Trigonal MgLu2TiO6 from first principles

The starting structure is a calculated one from the Alexandria database (agm002174936).

Our DFT code relaxed the cell in r2SCAN, with our DFT code's soft PAW datasets, plane waves to 500 eV, Gaussian smearing of 0.02 eV. A copy was also relaxed with the hybrid HSE06 (VASP).

Computing times, on virtual CPUs of a shared AMD EPYC server
Method | k-points | One run
r2SCAN (our DFT code) | 6×6×6 | 29 s on 1 CPU
TPSS (VASP) | 6×6×6 | not given
DD-RSH-CAM+SOC (our DFT code) | 3×3×3 | 3.2 min on 2 CPUs
HSE06 (VASP) | 3×3×3 | not given
One run is the wall time to compute the 10-atom cell from scratch, at fixed geometry with those k-points, plus any analysis of its bands, orbitals and charges, which differs between methods. One run of DD-RSH-CAM+SOC (our DFT code) leaves out the run for its permittivity. Semilocal runs correct the energies, forces and stresses of HSE06 (VASP) for a coarse k-mesh, and a single run's time leaves them out.

For the thermal conductivity, force constants were fitted to randomly displaced supercells, with k-meshes of their own, for the phonons' Boltzmann equation with three-phonon, four-phonon and isotope scattering. The crystal is perfect, ordered and at its 0 K volume, and conduction and scattering by electrons are left out. With r2SCAN or PBEsol, half of about 90 measured crystals came within a fifth and nine in ten within a factor of 2, not counting the softest and most anharmonic, for which no value is given. Heat that tunnels between modes is added, by Wigner's formula. Where vibrations are sensitive to thermal motion, as here, PBEsol has typically come out a sixth too low. A learned potential lacks long-range dipole forces, and is typically 10 to 25% from DFT. The HSE06 k-mesh is coarse, which can put its gap about 0.05 eV off.

Trigonal, R-3 (No. 148, hexagonal axes), with a = 5.437 Å, c = 13.373 Å
O 18f (0.0250, 0.4058, 0.2544)
Mg 3a (0, 0, 0)
Ti 3b (0, 0, 1/2)
Lu 6c (0, 0, 0.2756)

At 0 K, r2SCAN finds no imaginary vibration at the zone centre.

Method | Band gap (eV) | Formation energy (eV/atom) | Volume per atom (Å³) | Mean lattice thermal conductivity at 300 K (W/(m K))
r2SCAN | 3.77 | −3.476 | 11.41 | 2.80
HSE06 | 5.09 | −3.356 | 11.47 | n/a

In r2SCAN the gap is indirect; the valence edge is mainly O p; the conduction edge is mainly Ti d. In VASP, PBEsol gives a mean lattice thermal conductivity at 300 K of 2.73 W/(m K) (while in our DFT code it gives 3.05 W/(m K)). The hybrid DD-RSH-CAM+SOC in our DFT code disagrees on the band gap, giving 6.63 eV. The machine-learned potential PET-OMAD-S disagrees on the mean lattice thermal conductivity at 300 K, giving 2.06 W/(m K).